Crystal record: WMoAs2I2 (P-6m2)

The starting structure is that of MoTe2 (P6_3/mmc), with half of the Mo replaced by W and Te replaced by equal parts of As and I in one ordered arrangement.

How was it computed?
rev-vdW-DF2: plane-wave DFT (VASP), gave the structure

Computing times, on virtual CPUs of a shared server
Method | k-points | One run
rev-vdW-DF2 (VASP) | 12×12×3 | 1.9 min on 2 CPUs
r2SCAN (VASP) | 12×12×3 | 4 min on 2 CPUs
One run is the wall time to compute the 6-atom cell from scratch, at fixed geometry with those k-points, plus any analysis of its bands, orbitals and charges, which differs between methods.

A machine-learned potential finds that this structure, once disturbed, distorts and gains at least 253 meV per atom. The density of states is a broadened average over interpolated bands, and can be 20% or more from the value at the Fermi level itself. The formation energy's elemental references include the I2 molecule.

Where are the atoms?
{"space_group": "P-6m2 (No. 187)", "abc_angstrom": [3.414, 3.414, 12.901], "angles": [90, 90, 120], "sites": [["As", "2g", 0, 0, 0.1277], ["Mo", "1b", 0, 0, 0.5], ["I", "2i", 0.6667, 0.3333, 0.3456], ["W", "1e", 0.6667, 0.3333, 0]]}

What does the calculation predict?
Property | rev-vdW-DF2
Formation energy (eV/atom) | 0.171
Volume per atom (Å³) | 21.70
Density of states at E_F (states/eV per atom) | 0.97

It has no band gap in rev-vdW-DF2, and the states at the Fermi level are mainly Mo d and W d.

What is known of its stability?
In rev-vdW-DF2 it is unstable against its elements.